Relaxed structures: CoPtNiAl3

In CoPtNiAl3, one Pt atom in 8 was replaced by Ag or Au. All runs used one cell of 48 atoms, in which the atoms and the lattice relaxed.

CoPtNiAl3 (P4/mmm), relaxed in r2SCAN:
{"group": "P4/mmm", "cell": {"a": 2.835, "c": 18.612}, "sites": [["Al", "1c", 0.5, 0.5, 0], ["Al", "1d", 0.5, 0.5, 0.5], ["Al", "2h", 0.5, 0.5, 0.1571], ["Al", "2h", 0.5, 0.5, 0.3465], ["Co", "2g", 0, 0, 0.4225], ["Ni", "2g", 0, 0, 0.0778], ["Pt", "2g", 0, 0, 0.2525]]}

CoPtNiAl3 (P4/mmm), relaxed in PBEsol:
{"group": "P4/mmm", "cell": {"a": 2.83, "c": 18.615}, "sites": [["Al", "1c", 0.5, 0.5, 0], ["Al", "1d", 0.5, 0.5, 0.5], ["Al", "2h", 0.5, 0.5, 0.1572], ["Al", "2h", 0.5, 0.5, 0.3466], ["Co", "2g", 0, 0, 0.4223], ["Ni", "2g", 0, 0, 0.0778], ["Pt", "2g", 0, 0, 0.2523]]}

CoPtNiAl3 (P4/mmm), relaxed in r2SCAN+rVV10:
{"group": "P4/mmm", "cell": {"a": 2.829, "c": 18.565}, "sites": [["Al", "1c", 0.5, 0.5, 0], ["Al", "1d", 0.5, 0.5, 0.5], ["Al", "2h", 0.5, 0.5, 0.1571], ["Al", "2h", 0.5, 0.5, 0.3465], ["Co", "2g", 0, 0, 0.4224], ["Ni", "2g", 0, 0, 0.0778], ["Pt", "2g", 0, 0, 0.2525]]}

Ag substituting for Pt in CoPtNiAl3 (P4/mmm), 1 in 8, relaxed in r2SCAN:
{"group": "I4mm", "cell": {"a": 5.68, "c": 37.265}, "sites": [["Ag", "2a", 0, 0, 0.375], ["Al", "8c", 0.2449, 0.2449, 0.9223], ["Al", "8c", 0.2487, 0.2487, 0.173], ["Al", "8c", 0.2489, 0.2489, 0.5787], ["Al", "8c", 0.249, 0.249, 0.8259], ["Al", "8c", 0.249, 0.249, 0.5005], ["Al", "8c", 0.2498, 0.2498, 0.2495], ["Co", "2a", 0, 0, 0.2112], ["Co", "2a", 0, 0, 0.2885], ["Co", "2a", 0, 0, 0.7107], ["Co", "2a", 0, 0, 0.788], ["Co", "4b", 0, 0.5, 0.2108], ["Co", "4b", 0, 0.5, 0.2881], ["Ni", "2a", 0, 0, 0.0393], ["Ni", "2a", 0, 0, 0.4604], ["Ni", "2a", 0, 0, 0.539], ["Ni", "2a", 0, 0, 0.9628], ["Ni", "4b", 0, 0.5, 0.0392], ["Ni", "4b", 0, 0.5, 0.4617], ["Pt", "2a", 0, 0, 0.1248], ["Pt", "2a", 0, 0, 0.6272], ["Pt", "2a", 0, 0, 0.8714], ["Pt", "4b", 0, 0.5, 0.1264], ["Pt", "4b", 0, 0.5, 0.3745]]}

Ag substituting for Pt in CoPtNiAl3 (P4/mmm), 1 in 8, relaxed in PBEsol:
{"group": "I4mm", "cell": {"a": 5.674, "c": 37.214}, "sites": [["Ag", "2a", 0, 0, 0.3749], ["Al", "8c", 0.2454, 0.2454, 0.9222], ["Al", "8c", 0.2489, 0.2489, 0.826], ["Al", "8c", 0.249, 0.249, 0.5005], ["Al", "8c", 0.2492, 0.2492, 0.1731], ["Al", "8c", 0.2494, 0.2494, 0.5788], ["Al", "8c", 0.2498, 0.2498, 0.2496], ["Co", "2a", 0, 0, 0.2111], ["Co", "2a", 0, 0, 0.2886], ["Co", "2a", 0, 0, 0.7107], ["Co", "2a", 0, 0, 0.788], ["Co", "4b", 0, 0.5, 0.2108], ["Co", "4b", 0, 0.5, 0.2883], ["Ni", "2a", 0, 0, 0.0392], ["Ni", "2a", 0, 0, 0.4604], ["Ni", "2a", 0, 0, 0.5391], ["Ni", "2a", 0, 0, 0.9626], ["Ni", "4b", 0, 0.5, 0.0393], ["Ni", "4b", 0, 0.5, 0.4616], ["Pt", "2a", 0, 0, 0.1253], ["Pt", "2a", 0, 0, 0.6268], ["Pt", "2a", 0, 0, 0.872], ["Pt", "4b", 0, 0.5, 0.1262], ["Pt", "4b", 0, 0.5, 0.3744]]}

Ag substituting for Pt in CoPtNiAl3 (P4/mmm), 1 in 8, relaxed in r2SCAN+rVV10:
{"group": "I4mm", "cell": {"a": 5.67, "c": 37.149}, "sites": [["Ag", "2a", 0, 0, 0.3751], ["Al", "8c", 0.2451, 0.2451, 0.9223], ["Al", "8c", 0.2488, 0.2488, 0.173], ["Al", "8c", 0.249, 0.249, 0.826], ["Al", "8c", 0.249, 0.249, 0.5787], ["Al", "8c", 0.2491, 0.2491, 0.5005], ["Al", "8c", 0.2498, 0.2498, 0.2495], ["Co", "2a", 0, 0, 0.2111], ["Co", "2a", 0, 0, 0.2885], ["Co", "2a", 0, 0, 0.7107], ["Co", "2a", 0, 0, 0.788], ["Co", "4b", 0, 0.5, 0.2108], ["Co", "4b", 0, 0.5, 0.2882], ["Ni", "2a", 0, 0, 0.0393], ["Ni", "2a", 0, 0, 0.4604], ["Ni", "2a", 0, 0, 0.5391], ["Ni", "2a", 0, 0, 0.9627], ["Ni", "4b", 0, 0.5, 0.0393], ["Ni", "4b", 0, 0.5, 0.4617], ["Pt", "2a", 0, 0, 0.1251], ["Pt", "2a", 0, 0, 0.6272], ["Pt", "2a", 0, 0, 0.8719], ["Pt", "4b", 0, 0.5, 0.1263], ["Pt", "4b", 0, 0.5, 0.3741]]}

Au substituting for Pt in CoPtNiAl3 (P4/mmm), 1 in 8, relaxed in r2SCAN (doubtful: the cells may differ in a second way, such as a distortion that only some of them made, so their differences needn't come from the stated change):
{"group": "I4mm", "cell": {"a": 5.663, "c": 37.635}, "sites": [["Al", "8c", 0.2468, 0.2468, 0.8253], ["Al", "8c", 0.247, 0.247, 0.9231], ["Al", "8c", 0.2494, 0.2494, 0.501], ["Al", "8c", 0.2495, 0.2495, 0.5789], ["Al", "8c", 0.2496, 0.2496, 0.173], ["Al", "8c", 0.2496, 0.2496, 0.2491], ["Au", "2a", 0, 0, 0.3788], ["Co", "2a", 0, 0, 0.2104], ["Co", "2a", 0, 0, 0.287], ["Co", "2a", 0, 0, 0.7102], ["Co", "2a", 0, 0, 0.786], ["Co", "4b", 0, 0.5, 0.2111], ["Co", "4b", 0, 0.5, 0.2879], ["Ni", "2a", 0, 0, 0.0392], ["Ni", "2a", 0, 0, 0.4616], ["Ni", "2a", 0, 0, 0.539], ["Ni", "2a", 0, 0, 0.9629], ["Ni", "4b", 0, 0.5, 0.0396], ["Ni", "4b", 0, 0.5, 0.4628], ["Pt", "2a", 0, 0, 0.1285], ["Pt", "2a", 0, 0, 0.6293], ["Pt", "2a", 0, 0, 0.8799], ["Pt", "4b", 0, 0.5, 0.1235], ["Pt", "4b", 0, 0.5, 0.3681]]}

Au substituting for Pt in CoPtNiAl3 (P4/mmm), 1 in 8, relaxed in PBEsol:
{"group": "I4mm", "cell": {"a": 5.67, "c": 37.321}, "sites": [["Al", "8c", 0.2447, 0.2447, 0.9224], ["Al", "8c", 0.2487, 0.2487, 0.5007], ["Al", "8c", 0.2495, 0.2495, 0.0789], ["Al", "8c", 0.2496, 0.2496, 0.8258], ["Al", "8c", 0.2498, 0.2498, 0.673], ["Al", "8c", 0.2499, 0.2499, 0.2494], ["Au", "2a", 0, 0, 0.3783], ["Co", "2a", 0, 0, 0.2106], ["Co", "2a", 0, 0, 0.2875], ["Co", "2a", 0, 0, 0.7106], ["Co", "2a", 0, 0, 0.7876], ["Co", "4b", 0, 0.5, 0.2109], ["Co", "4b", 0, 0.5, 0.2884], ["Ni", "2a", 0, 0, 0.039], ["Ni", "2a", 0, 0, 0.4607], ["Ni", "2a", 0, 0, 0.5395], ["Ni", "2a", 0, 0, 0.9628], ["Ni", "4b", 0, 0.5, 0.0394], ["Ni", "4b", 0, 0.5, 0.4619], ["Pt", "2a", 0, 0, 0.1272], ["Pt", "2a", 0, 0, 0.6267], ["Pt", "2a", 0, 0, 0.8746], ["Pt", "4b", 0, 0.5, 0.1254], ["Pt", "4b", 0, 0.5, 0.371]]}

Au substituting for Pt in CoPtNiAl3 (P4/mmm), 1 in 8, relaxed in r2SCAN+rVV10 (doubtful: the cells may differ in a second way, such as a distortion that only some of them made, so their differences needn't come from the stated change):
{"group": "I4mm", "cell": {"a": 5.655, "c": 37.456}, "sites": [["Al", "8c", 0.2469, 0.2469, 0.8254], ["Al", "8c", 0.247, 0.247, 0.9229], ["Al", "8c", 0.2493, 0.2493, 0.5789], ["Al", "8c", 0.2494, 0.2494, 0.1729], ["Al", "8c", 0.2495, 0.2495, 0.5009], ["Al", "8c", 0.2496, 0.2496, 0.2491], ["Au", "2a", 0, 0, 0.3783], ["Co", "2a", 0, 0, 0.2105], ["Co", "2a", 0, 0, 0.2872], ["Co", "2a", 0, 0, 0.7102], ["Co", "2a", 0, 0, 0.7863], ["Co", "4b", 0, 0.5, 0.211], ["Co", "4b", 0, 0.5, 0.288], ["Ni", "2a", 0, 0, 0.0394], ["Ni", "2a", 0, 0, 0.4615], ["Ni", "2a", 0, 0, 0.5391], ["Ni", "2a", 0, 0, 0.9628], ["Ni", "4b", 0, 0.5, 0.0396], ["Ni", "4b", 0, 0.5, 0.4626], ["Pt", "2a", 0, 0, 0.1275], ["Pt", "2a", 0, 0, 0.6286], ["Pt", "2a", 0, 0, 0.8791], ["Pt", "4b", 0, 0.5, 0.1244], ["Pt", "4b", 0, 0.5, 0.3688]]}
